Relaxed structures: CoNi3Si4

In CoNi3Si4, one Co atom in 4 was replaced by Mn or Pt. All runs used one cell of 32 atoms, in which the atoms and the lattice relaxed.

Mn substituting for Co in CoNi3Si4 (R3), 1 in 4, relaxed in PBE (VASP):
{"group": "R3", "cell": {"a": 12.711, "c": 7.756}, "sites": [["Co", "9b", 0.1657, 0.8323, 0.1842], ["Mn", "3a", 0, 0, 0.8551], ["Ni", "9b", 0.0141, 0.6313, 0.3822], ["Ni", "9b", 0.016, 0.1312, 0.383], ["Ni", "9b", 0.0344, 0.2194, 0.714], ["Ni", "9b", 0.1799, 0.4627, 0.7161], ["Si", "3a", 0, 0, 0.1524], ["Si", "9b", 0.0007, 0.5012, 0.1505], ["Si", "9b", 0.0511, 0.8541, 0.9476], ["Si", "9b", 0.0528, 0.3551, 0.9502], ["Si", "9b", 0.135, 0.115, 0.6194], ["Si", "9b", 0.1469, 0.6986, 0.9502]]}

Pt substituting for Co in CoNi3Si4 (R3), 1 in 4, relaxed in PBE (VASP):
{"group": "R3", "cell": {"a": 12.811, "c": 7.805}, "sites": [["Co", "9b", 0.1657, 0.3336, 0.1858], ["Ni", "9b", 0.0165, 0.135, 0.3831], ["Ni", "9b", 0.0175, 0.6325, 0.3839], ["Ni", "9b", 0.0354, 0.2185, 0.7132], ["Ni", "9b", 0.1837, 0.4651, 0.7207], ["Pt", "3a", 0, 0, 0.8493], ["Si", "3a", 0, 0, 0.1655], ["Si", "9b", 0.0502, 0.3516, 0.9499], ["Si", "9b", 0.0572, 0.849, 0.9529], ["Si", "9b", 0.1402, 0.1207, 0.6045], ["Si", "9b", 0.1463, 0.6966, 0.9488], ["Si", "9b", 0.1672, 0.3358, 0.4857]]}
